Relaxed structures: Si6Ge5Sn

One point defect at a time was put into Si6Ge5Sn: Ge-on-Si antisite (site 2 of 6); Ge vacancy (site 4 of 5); F interstitial. The perfect cell has 36 atoms. Its lattice was held, and the atoms relaxed.

A neutral Ge-on-Si antisite (site 2 of 6) in Si6Ge5Sn (P3m1), 36-atom cell, relaxed in PBEsol (GPAW):
{"group": "P31m", "cell": {"a": 6.894, "c": 19.524}, "sites": [["Ge", "1a", 0, 0, 0.6699], ["Ge", "3c", 0, 0.3328, 0.4657], ["Ge", "3c", 0, 0.3339, 0.957], ["Ge", "3c", 0, 0.334, 0.8311], ["Ge", "3c", 0, 0.6659, 0.5087], ["Ge", "3c", 0, 0.667, 0.9998], ["Si", "1a", 0, 0, 0.1601], ["Si", "1a", 0, 0, 0.2799], ["Si", "1a", 0, 0, 0.7926], ["Si", "2b", "1/3", "2/3", 0.1602], ["Si", "2b", "1/3", "2/3", 0.2802], ["Si", "2b", "1/3", "2/3", 0.6699], ["Si", "2b", "1/3", "2/3", 0.7906], ["Si", "3c", 0, 0.6615, 0.6318], ["Si", "3c", 0, 0.6667, 0.1231], ["Sn", "3c", 0, 0.333, 0.3314]]}

A neutral Ge vacancy (site 4 of 5) in Si6Ge5Sn (P3m1), 36-atom cell, relaxed in PBEsol (GPAW):
35
Lattice="0 6.8938 0 -5.9702 -3.4469 0 0 0 19.5237" pbc="T T T"
Ge -4.069 0.024 -0.001
Ge -0.05 0.024 -0.002
Ge -2.06 3.505 -0.001
Si -4.068 0.025 2.441
Si -0.052 0.025 2.441
Si -2.06 3.503 2.441
Si -2.06 -1.061 3.208
Si -4.004 2.307 3.208
Si -0.116 2.307 3.208
Si -2.06 -0.403 5.559
Si -3.434 1.978 5.56
Si -0.685 1.978 5.559
Sn -4.05 -2.262 6.223
Sn -0.07 4.631 6.223
Sn -2.061 1.185 8.362
Ge -4.051 -2.261 8.899
Ge -0.071 4.632 8.899
Ge -4.046 0.04 9.748
Ge -0.077 0.04 9.747
Ge -2.062 3.477 9.748
Si -4.041 0.041 12.188
Si -0.08 0.041 12.188
Si -2.061 3.472 12.188
Si -2.061 -1.115 12.942
Si -4.053 2.335 12.942
Si -0.069 2.335 12.942
Si -2.06 -1.11 15.328
Si -4.048 2.332 15.328
Si -0.073 2.332 15.328
Ge -4.05 -2.262 16.132
Ge -0.07 4.631 16.132
Ge -2.06 1.185 16.163
Ge -4.05 -2.262 18.617
Ge -0.07 4.632 18.617
Ge -2.06 1.185 18.67

A neutral F interstitial in Si6Ge5Sn (P3m1), 36-atom cell, relaxed in PBEsol (GPAW):
{"group": "P31m", "cell": {"a": 6.894, "c": 19.524}, "sites": [["F", "1a", 0, 0, 0.412], ["Ge", "3c", 0, 0.3287, 0.4684], ["Ge", "3c", 0, 0.3329, 0.9558], ["Ge", "3c", 0, 0.3331, 0.8301], ["Ge", "3c", 0, 0.6624, 0.5107], ["Ge", "3c", 0, 0.666, 0.9983], ["Si", "1a", 0, 0, 0.1575], ["Si", "1a", 0, 0, 0.2771], ["Si", "1a", 0, 0, 0.6705], ["Si", "1a", 0, 0, 0.7907], ["Si", "2b", "1/3", "2/3", 0.1585], ["Si", "2b", "1/3", "2/3", 0.2785], ["Si", "2b", "1/3", "2/3", 0.6705], ["Si", "2b", "1/3", "2/3", 0.7909], ["Si", "3c", 0, 0.6666, 0.1213], ["Si", "3c", 0, 0.6667, 0.6338], ["Sn", "3c", 0, 0.3325, 0.3336]]}
